Relaxed structures: Mg2Rh5B2Ge

In Mg2Rh5B2Ge, one Ge atom in 4 was replaced by Al or Ga. All runs used one cell of 40 atoms, in which the atoms and the lattice relaxed.

Mg2Rh5B2Ge (P4/mbm), relaxed in HISS:
{"group": "P4/mbm", "cell": {"a": 9.267, "c": 2.881}, "sites": [["B", "4g", 0.1249, 0.3751, 0], ["Ge", "2a", 0, 0, 0], ["Mg", "4g", 0.1744, 0.6744, 0], ["Rh", "2c", 0, 0.5, 0.5], ["Rh", "8j", 0.0727, 0.2127, 0.5]]}

Al substituting for Ge in Mg2Rh5B2Ge (P4/mbm), 1 in 4, relaxed in r2SCAN:
{"group": "P4/m", "cell": {"a": 9.329, "c": 5.813}, "sites": [["Al", "1a", 0, 0, 0], ["B", "4j", 0.1241, 0.3727, 0], ["B", "4k", 0.1251, 0.3757, 0.5], ["Ge", "1b", 0, 0, 0.5], ["Ge", "1c", 0.5, 0.5, 0], ["Ge", "1d", 0.5, 0.5, 0.5], ["Mg", "4j", 0.1711, 0.6792, 0], ["Mg", "4k", 0.175, 0.6742, 0.5], ["Rh", "4i", 0, 0.5, 0.2495], ["Rh", "8l", 0.0725, 0.2139, 0.2523], ["Rh", "8l", 0.2869, 0.4282, 0.2493]]}

Al substituting for Ge in Mg2Rh5B2Ge (P4/mbm), 1 in 4, relaxed in PBEsol:
{"group": "P4/m", "cell": {"a": 9.302, "c": 5.787}, "sites": [["Al", "1a", 0, 0, 0], ["B", "4j", 0.1239, 0.3729, 0], ["B", "4k", 0.1249, 0.3759, 0.5], ["Ge", "1b", 0, 0, 0.5], ["Ge", "1c", 0.5, 0.5, 0], ["Ge", "1d", 0.5, 0.5, 0.5], ["Mg", "4j", 0.172, 0.6786, 0], ["Mg", "4k", 0.1751, 0.6744, 0.5], ["Rh", "4i", 0, 0.5, 0.2494], ["Rh", "8l", 0.0722, 0.2139, 0.2525], ["Rh", "8l", 0.2869, 0.4287, 0.2494]]}

Al substituting for Ge in Mg2Rh5B2Ge (P4/mbm), 1 in 4, relaxed in r2SCAN+SOC:
{"group": "P4/m", "cell": {"a": 9.329, "c": 5.813}, "sites": [["Al", "1a", 0, 0, 0], ["B", "4j", 0.1241, 0.3728, 0], ["B", "4k", 0.1251, 0.3758, 0.5], ["Ge", "1b", 0, 0, 0.5], ["Ge", "1c", 0.5, 0.5, 0], ["Ge", "1d", 0.5, 0.5, 0.5], ["Mg", "4j", 0.1711, 0.6793, 0], ["Mg", "4k", 0.1751, 0.6742, 0.5], ["Rh", "4i", 0, 0.5, 0.2495], ["Rh", "8l", 0.0725, 0.2139, 0.2523], ["Rh", "8l", 0.2869, 0.4283, 0.2493]]}

Al substituting for Ge in Mg2Rh5B2Ge (P4/mbm), 1 in 4, relaxed in HISS:
{"group": "P4/m", "cell": {"a": 9.265, "c": 5.761}, "sites": [["Al", "1a", 0, 0, 0], ["B", "4j", 0.1239, 0.3729, 0], ["B", "4k", 0.125, 0.3758, 0.5], ["Ge", "1b", 0, 0, 0.5], ["Ge", "1c", 0.5, 0.5, 0], ["Ge", "1d", 0.5, 0.5, 0.5], ["Mg", "4j", 0.1715, 0.6785, 0], ["Mg", "4k", 0.1747, 0.6745, 0.5], ["Rh", "4i", 0, 0.5, 0.2498], ["Rh", "8l", 0.0728, 0.2137, 0.2521], ["Rh", "8l", 0.2873, 0.4282, 0.2495]]}

Al substituting for Ge in Mg2Rh5B2Ge (P4/mbm), 1 in 4, relaxed in HSE06:
{"group": "P4/m", "cell": {"a": 9.3, "c": 5.779}, "sites": [["Al", "1a", 0, 0, 0], ["B", "4j", 0.1238, 0.3729, 0], ["B", "4k", 0.1249, 0.3757, 0.5], ["Ge", "1b", 0, 0, 0.5], ["Ge", "1c", 0.5, 0.5, 0], ["Ge", "1d", 0.5, 0.5, 0.5], ["Mg", "4j", 0.1716, 0.6784, 0], ["Mg", "4k", 0.1747, 0.6745, 0.5], ["Rh", "4i", 0, 0.5, 0.2497], ["Rh", "8l", 0.0727, 0.2138, 0.2521], ["Rh", "8l", 0.287, 0.4283, 0.2495]]}

Ga substituting for Ge in Mg2Rh5B2Ge (P4/mbm), 1 in 4, relaxed in r2SCAN:
{"group": "P4/m", "cell": {"a": 9.33, "c": 5.818}, "sites": [["B", "4j", 0.1242, 0.3732, 0], ["B", "4k", 0.1248, 0.3749, 0.5], ["Ga", "1a", 0, 0, 0], ["Ge", "1b", 0, 0, 0.5], ["Ge", "1c", 0.5, 0.5, 0], ["Ge", "1d", 0.5, 0.5, 0.5], ["Mg", "4j", 0.1722, 0.6778, 0], ["Mg", "4k", 0.175, 0.674, 0.5], ["Rh", "4i", 0, 0.5, 0.2495], ["Rh", "8l", 0.0728, 0.214, 0.2526], ["Rh", "8l", 0.287, 0.4283, 0.2495]]}

Ga substituting for Ge in Mg2Rh5B2Ge (P4/mbm), 1 in 4, relaxed in PBEsol:
{"group": "P4/m", "cell": {"a": 9.302, "c": 5.791}, "sites": [["B", "4j", 0.124, 0.3734, 0], ["B", "4k", 0.1247, 0.3751, 0.5], ["Ga", "1a", 0, 0, 0], ["Ge", "1b", 0, 0, 0.5], ["Ge", "1c", 0.5, 0.5, 0], ["Ge", "1d", 0.5, 0.5, 0.5], ["Mg", "4j", 0.1729, 0.6775, 0], ["Mg", "4k", 0.1751, 0.6743, 0.5], ["Rh", "4i", 0, 0.5, 0.2494], ["Rh", "8l", 0.0723, 0.214, 0.2525], ["Rh", "8l", 0.2869, 0.4287, 0.2495]]}

Ga substituting for Ge in Mg2Rh5B2Ge (P4/mbm), 1 in 4, relaxed in r2SCAN+SOC:
{"group": "P4/m", "cell": {"a": 9.33, "c": 5.818}, "sites": [["B", "4j", 0.1242, 0.3732, 0], ["B", "4k", 0.1248, 0.375, 0.5], ["Ga", "1a", 0, 0, 0], ["Ge", "1b", 0, 0, 0.5], ["Ge", "1c", 0.5, 0.5, 0], ["Ge", "1d", 0.5, 0.5, 0.5], ["Mg", "4j", 0.1723, 0.6779, 0], ["Mg", "4k", 0.175, 0.674, 0.5], ["Rh", "4i", 0, 0.5, 0.2495], ["Rh", "8l", 0.0727, 0.214, 0.2526], ["Rh", "8l", 0.287, 0.4283, 0.2495]]}

Ga substituting for Ge in Mg2Rh5B2Ge (P4/mbm), 1 in 4, relaxed in HISS:
{"group": "P4/m", "cell": {"a": 9.268, "c": 5.764}, "sites": [["B", "4j", 0.1241, 0.3735, 0], ["B", "4k", 0.1248, 0.3751, 0.5], ["Ga", "1a", 0, 0, 0], ["Ge", "1b", 0, 0, 0.5], ["Ge", "1c", 0.5, 0.5, 0], ["Ge", "1d", 0.5, 0.5, 0.5], ["Mg", "4j", 0.1723, 0.6775, 0], ["Mg", "4k", 0.1747, 0.6742, 0.5], ["Rh", "4i", 0, 0.5, 0.2496], ["Rh", "8l", 0.0731, 0.214, 0.2526], ["Rh", "8l", 0.2873, 0.4283, 0.2496]]}

Ga substituting for Ge in Mg2Rh5B2Ge (P4/mbm), 1 in 4, relaxed in HSE06:
{"group": "P4/m", "cell": {"a": 9.303, "c": 5.784}, "sites": [["B", "4j", 0.124, 0.3735, 0], ["B", "4k", 0.1247, 0.3751, 0.5], ["Ga", "1a", 0, 0, 0], ["Ge", "1b", 0, 0, 0.5], ["Ge", "1c", 0.5, 0.5, 0], ["Ge", "1d", 0.5, 0.5, 0.5], ["Mg", "4j", 0.1724, 0.6775, 0], ["Mg", "4k", 0.1748, 0.6742, 0.5], ["Rh", "4i", 0, 0.5, 0.2496], ["Rh", "8l", 0.073, 0.2142, 0.2526], ["Rh", "8l", 0.2871, 0.4284, 0.2495]]}
